MoMn3Ge4 (R3)

The starting structure is that of MnGe (P2_13), with 1/4 of the Mn replaced by Mo in one ordered arrangement.

How was it computed?
Structure relaxed by PBEsol in the program VASP. Also run on that structure: r2SCAN (VASP). Relaxed separately: the machine-learned potential MACE-MPA-0.

Computing times, on virtual CPUs of a shared server
Method | k-points | One run
PBEsol (VASP) | 8×8×8 | 2.7 min on 8 CPUs
r2SCAN (VASP) | 8×8×8 | 4 min on 16 CPUs
MACE-MPA-0 | n/a | under 1 s on 1 CPU
One run is the wall time to compute the 8-atom cell from scratch, at fixed geometry with those k-points, plus any analysis of its bands, orbitals and charges, which differs between methods.

The formation energy's elemental references include antiferromagnetic fcc Mn. The spins were started parallel, and another order may lie lower.

Where are the atoms?
The crystal is trigonal (R3). Its primitive cell in JSON:
{"lattice_angstrom": [[3.3719, 1.9468, 2.7615], [-3.3719, 1.9468, 2.7615], [0.0, -3.8936, 2.7615]], "species": ["Mn", "Mn", "Mn", "Ge", "Ge", "Ge", "Ge", "Mo"], "fractional": [[0.6353, 0.1381, 0.3619], [0.1381, 0.3619, 0.6353], [0.3619, 0.6353, 0.1381], [0.347, 0.8405, 0.6502], [0.8405, 0.6502, 0.347], [0.6502, 0.347, 0.8405], [0.1625, 0.1625, 0.1625], [0.8645, 0.8645, 0.8645]]}

What does the calculation predict?
Property | PBEsol | MACE-MPA-0 | r2SCAN
Formation energy (eV/atom) | −0.149 | −0.162 | n/a
Spin moment per atom (μB) | 0.76 | n/a | 1.00
Volume per atom (Å³) | 13.60 | 14.20 | n/a
Bulk modulus (GPa) | n/a | 103 | n/a

It has no band gap in PBEsol, and the states at the Fermi level are mainly Mn d.

What is known of its stability?
At 0 K, MACE-MPA-0 finds no imaginary vibration in a supercell of 64 atoms.